Relaxed structures: Sc5InN6

Biaxial strain was applied to Sc5InN6 in the (100) plane. Positive strain is tensile. Indices refer to the conventional cell of the ordered crystal (C2/m). On the cubic axes of the simpler crystal in which Sc and In aren't told apart, (100) is of the type {110}. The atoms and the rest of the lattice relaxed, so that the only stress is the imposed one.

Sc5InN6 (C2/m), -1% biaxial strain in the (100) plane, relaxed in PBEsol (Quantum ESPRESSO):
{"group": "C2/m", "cell": {"a": 10.55, "b": 3.155, "c": 8.913, "beta": 114.96}, "sites": [["In", "2a", 0, 0, 0], ["N", "4i", 0.0013, 0, 0.2572], ["N", "4i", 0.1677, 0.5, 0.5834], ["N", "4i", 0.1755, 0.5, 0.0882], ["Sc", "2c", 0, 0, 0.5], ["Sc", "4i", 0.1663, 0.5, 0.8321], ["Sc", "4i", 0.1674, 0.5, 0.3348]]}

Sc5InN6 (C2/m), -0.5% biaxial strain in the (100) plane, relaxed in PBEsol (Quantum ESPRESSO):
{"group": "C2/m", "cell": {"a": 10.536, "b": 3.171, "c": 8.958, "beta": 115.13}, "sites": [["In", "2a", 0, 0, 0], ["N", "4i", 0.0012, 0, 0.2574], ["N", "4i", 0.1678, 0.5, 0.5835], ["N", "4i", 0.1752, 0.5, 0.088], ["Sc", "2c", 0, 0, 0.5], ["Sc", "4i", 0.1665, 0.5, 0.832], ["Sc", "4i", 0.1672, 0.5, 0.3349]]}

Sc5InN6 (C2/m), +0.5% biaxial strain in the (100) plane, relaxed in PBEsol (Quantum ESPRESSO):
{"group": "C2/m", "cell": {"a": 10.509, "b": 3.203, "c": 9.048, "beta": 115.48}, "sites": [["In", "2a", 0, 0, 0], ["N", "4i", 0.001, 0, 0.258], ["N", "4i", 0.168, 0.5, 0.5836], ["N", "4i", 0.1747, 0.5, 0.0878], ["Sc", "2c", 0, 0, 0.5], ["Sc", "4i", 0.1669, 0.5, 0.3352], ["Sc", "4i", 0.1669, 0.5, 0.8316]]}

Sc5InN6 (C2/m), +1% biaxial strain in the (100) plane, relaxed in PBEsol (Quantum ESPRESSO):
{"group": "C2/m", "cell": {"a": 10.498, "b": 3.219, "c": 9.093, "beta": 115.65}, "sites": [["In", "2a", 0, 0, 0], ["N", "4i", 0.0008, 0, 0.2583], ["N", "4i", 0.1681, 0.5, 0.5836], ["N", "4i", 0.1745, 0.5, 0.0877], ["Sc", "2c", 0, 0, 0.5], ["Sc", "4i", 0.1667, 0.5, 0.3354], ["Sc", "4i", 0.1671, 0.5, 0.8314]]}

Sc5InN6 (C2/m), +1% biaxial strain in the (100) plane, other dimensions held, relaxed in PBEsol (Quantum ESPRESSO):
{"group": "C2/m", "cell": {"a": 10.541, "b": 3.219, "c": 9.093, "beta": 115.53}, "sites": [["In", "2a", 0, 0, 0], ["N", "4i", 0.0009, 0, 0.2582], ["N", "4i", 0.168, 0.5, 0.5836], ["N", "4i", 0.1746, 0.5, 0.0878], ["Sc", "2c", 0, 0, 0.5], ["Sc", "4i", 0.1668, 0.5, 0.3354], ["Sc", "4i", 0.1671, 0.5, 0.8315]]}
